RbLiH2Cl4 (I222)

The starting structure is a calculated one from the Alexandria database (agm004788294).

Method
GPAW relaxed the cell in PBEsol, with GPAW's PBE PAW data sets, plane waves to 450 eV, Gaussian smearing of 0.02 eV. A copy was also relaxed with the hybrid HSE06 (VASP), the machine-learned potential PET-MAD-S 1.6 and r2SCAN (GPAW).

Computing times, on virtual CPUs of a shared Intel Xeon server
Method | k-points | One run
PBEsol (GPAW) | 6×6×6 | 63 s on 2 CPUs
r2SCAN (GPAW) | 6×6×6 | 2.1 min on 4 CPUs
TASK (VASP) | 6×6×6 | not given
revM06 (VASP) | 3×3×3 | not given
HSE06 (VASP) | 3×3×3 | not given
PET-MAD-S 1.6 | n/a | under 1 s on 1 CPU
One run is the wall time to compute the 8-atom cell from scratch, at fixed geometry with those k-points, plus any analysis of its bands, orbitals and charges, which differs between methods. Semilocal runs correct the energies, forces and stresses of revM06 (VASP) and HSE06 (VASP) for a coarse k-mesh, and a single run's time leaves them out.

The HSE06 k-mesh is coarse, which can put its gap about 0.05 eV off.

Properties
Property | PBEsol | HSE06 | PET-MAD-S 1.6 | r2SCAN
Band gap (eV) | 5.39 | 6.62 | n/a | 6.04
Formation energy (eV/atom) | −1.278 | −1.255 | −1.359 | −1.363
Volume per atom (Å³) | 22.31 | 23.97 | 23.09 | 22.72
Bulk modulus (GPa) | 14 | n/a | 15 | 15
Harmonic-mean electron mass (m_e) | 0.465 | 0.486 | n/a | n/a
Harmonic-mean hole mass (m_e) | 1.61 | n/a | n/a | n/a
Shear modulus (GPa) | 6 | n/a | 7 | 7
Debye temperature from elasticity (K) | 202 | n/a | 216 | 205

In PBEsol the gap is direct; the valence edge is mainly Cl p. TASK in the program VASP disagrees on the band gap, giving 8.51 eV.

Stability
At 0 K, PBEsol finds no imaginary vibration at the zone centre.

Structure
The crystal is orthorhombic (I222). Its primitive cell in fractional coordinates:
a, b, c = 6.302, 6.302, 6.302 Å; α, β, γ = 126.68°, 106.43°, 96.88°
H 0.6692 0.1692 0.5
H 0.3308 0.8308 0.5
Li 0.5 0.5 0
Cl 0.1922 0.0371 0.5818
Cl 0.4553 0.6104 0.4182
Cl 0.8078 0.3896 0.8449
Cl 0.5447 0.9629 0.1551
Rb 0 0 0

Rb has 8 Cl at 3.31 to 3.37 Å; Li has 4 Cl at 2.41 Å.